Relaxed structures: GaAlBN3

In GaAlBN3, every Al atom was replaced by Sc, Y or In. Each began in the structure of GaAlBN3, and the atoms and the lattice relaxed within its symmetry.

GaAlBN3 (P3m1), unstable to distortion according to a learned potential, relaxed in r2SCAN (our DFT code):
{"group": "P3m1", "cell": {"a": 2.969, "c": 7.288}, "sites": [["Al", "1b", "1/3", "2/3", 0.3174], ["B", "1a", 0, 0, 0.016], ["Ga", "1c", "2/3", "1/3", 0.6787], ["N", "1a", 0, 0, 0.2235], ["N", "1b", "1/3", "2/3", 0.5708], ["N", "1c", "2/3", "1/3", 0.9436]]}

GaScBN3 (P3m1), unstable to distortion according to a learned potential, relaxed in r2SCAN (our DFT code):
{"group": "P3m1", "cell": {"a": 3.082, "c": 7.695}, "sites": [["B", "1a", 0, 0, 0.0085], ["Ga", "1c", "2/3", "1/3", 0.688], ["N", "1a", 0, 0, 0.2021], ["N", "1b", "1/3", "2/3", 0.5915], ["N", "1c", "2/3", "1/3", 0.9389], ["Sc", "1b", "1/3", "2/3", 0.3211]]}

GaScBN3 (P3m1), unstable to distortion according to a learned potential, relaxed in PBEsol (VASP):
{"group": "P3m1", "cell": {"a": 3.064, "c": 7.708}, "sites": [["B", "1a", 0, 0, 0.0072], ["Ga", "1c", "2/3", "1/3", 0.6885], ["N", "1a", 0, 0, 0.2014], ["N", "1b", "1/3", "2/3", 0.5914], ["N", "1c", "2/3", "1/3", 0.9395], ["Sc", "1b", "1/3", "2/3", 0.322]]}

GaYBN3 (P3m1), unstable to distortion according to a learned potential, relaxed in r2SCAN (our DFT code):
{"group": "P3m1", "cell": {"a": 3.173, "c": 7.991}, "sites": [["B", "1a", 0, 0, 0.0032], ["Ga", "1c", "2/3", "1/3", 0.6946], ["N", "1a", 0, 0, 0.1879], ["N", "1b", "1/3", "2/3", 0.6051], ["N", "1c", "2/3", "1/3", 0.9358], ["Y", "1b", "1/3", "2/3", 0.3232]]}

GaYBN3 (P3m1), unstable to distortion according to a learned potential, relaxed in PBEsol (VASP):
{"group": "P3m1", "cell": {"a": 3.146, "c": 7.994}, "sites": [["B", "1a", 0, 0, 0.0019], ["Ga", "1c", "2/3", "1/3", 0.6947], ["N", "1a", 0, 0, 0.1877], ["N", "1b", "1/3", "2/3", 0.6047], ["N", "1c", "2/3", "1/3", 0.9366], ["Y", "1b", "1/3", "2/3", 0.3244]]}

GaInBN3 (P3m1), unstable to distortion according to a learned potential, relaxed in r2SCAN (our DFT code):
{"group": "P3m1", "cell": {"a": 3.123, "c": 7.747}, "sites": [["B", "1a", 0, 0, 0.0066], ["Ga", "1c", "2/3", "1/3", 0.6903], ["In", "1b", "1/3", "2/3", 0.3239], ["N", "1a", 0, 0, 0.195], ["N", "1b", "1/3", "2/3", 0.5968], ["N", "1c", "2/3", "1/3", 0.9374]]}

GaInBN3 (P3m1), unstable to distortion according to a learned potential, relaxed in PBEsol (VASP):
{"group": "P3m1", "cell": {"a": 3.11, "c": 7.75}, "sites": [["B", "1a", 0, 0, 0.0055], ["Ga", "1c", "2/3", "1/3", 0.6907], ["In", "1b", "1/3", "2/3", 0.3245], ["N", "1a", 0, 0, 0.1944], ["N", "1b", "1/3", "2/3", 0.5968], ["N", "1c", "2/3", "1/3", 0.9381]]}

GaScBN3 (P3m1), held on the lattice of GaAlBN3, relaxed in r2SCAN (our DFT code):
{"group": "P3m1", "cell": {"a": 2.969, "c": 7.288}, "sites": [["B", "1a", 0, 0, 0.0037], ["Ga", "1c", "2/3", "1/3", 0.6872], ["N", "1a", 0, 0, 0.2022], ["N", "1b", "1/3", "2/3", 0.5937], ["N", "1c", "2/3", "1/3", 0.9401], ["Sc", "1b", "1/3", "2/3", 0.323]]}

GaScBN3 (P3m1), held on the lattice of GaAlBN3, relaxed in PBEsol (VASP):
{"group": "P3m1", "cell": {"a": 2.964, "c": 7.301}, "sites": [["B", "1a", 0, 0, 0.0025], ["Ga", "1c", "2/3", "1/3", 0.6875], ["N", "1a", 0, 0, 0.2018], ["N", "1b", "1/3", "2/3", 0.5939], ["N", "1c", "2/3", "1/3", 0.9406], ["Sc", "1b", "1/3", "2/3", 0.3237]]}
